Computed properties of HgSnGeO (R3m)

HgSnGeO was built from HgSnCO (R3m; itself made from InP by substitution) by replacing C by Ge.

How was it computed?
Our DFT code relaxed the cell in r2SCAN, with our DFT code's soft PAW datasets, plane waves to 500 eV, Gaussian smearing of 0.1 eV. That geometry also served for RPBE (ABINIT). A copy was also relaxed with PBE (our DFT code) and the machine-learned potential SevenNet-l3i5.

Computing times, on virtual CPUs of a shared Intel Xeon (Granite Rapids) server
Method | k-points | One run
r2SCAN (our DFT code) | 10×10×10 | 3.7 min on 1 CPU
r2SCAN (VASP) | 10×10×10 | not given
PBE (our DFT code) | 10×10×10 | 1.8 min on 1 CPU
RPBE (ABINIT) | 10×10×10 | not given
r2SCAN+D3(BJ) (VASP) | 10×10×10 | not given
HSEsol (our DFT code) | 6×6×6 | 2.8 min on 2 CPUs
SevenNet-l3i5 | n/a | under 1 s on 1 CPU
One run is the wall time to compute the 4-atom cell from scratch, at fixed geometry with those k-points, plus any analysis of its bands, orbitals and charges, which differs between methods.

A machine-learned potential finds that this structure, once disturbed, distorts and gains at least 47 meV per atom. The density of states is a broadened average over interpolated bands, and can be 20% or more from the value at the Fermi level itself. The Fermi velocity is from interpolated bands, which at times puts it 10 to 20% too low.

Where are the atoms?
{"space_group": "R3m (No. 160, hexagonal axes)", "abc_angstrom": [4.166, 4.166, 19.099], "angles": [90, 90, 120], "sites": [["Ge", "3a", 0, 0, 0.3718], ["O", "3a", 0, 0, 0.885], ["Sn", "3a", 0, 0, 0.9895], ["Hg", "3a", 0, 0, 0.5036]]}

What does the calculation predict?
Formation energy (eV/atom): r2SCAN gives −0.201, PBE gives −0.186, SevenNet-l3i5 gives −0.194
Volume per atom (Å³): r2SCAN gives 23.93, PBE gives 25.17, SevenNet-l3i5 gives 24.60
Bulk modulus (GPa): SevenNet-l3i5 gives 43
Density of states at E_F (states/eV per atom): r2SCAN gives 0.14, PBE gives 0.17, RPBE gives 0.15
Highest phonon at Γ (cm⁻¹): PBE gives 524, SevenNet-l3i5 gives 535
Mean Fermi velocity (10⁵ m/s): PBE gives 4.0, RPBE gives 4.3

It has no band gap in r2SCAN, and the states at the Fermi level are mainly Ge p and Sn p.

What is known of its stability?
At 0 K, PBE finds it unstable, with imaginary vibration at the zone centre (down to 48i cm⁻¹).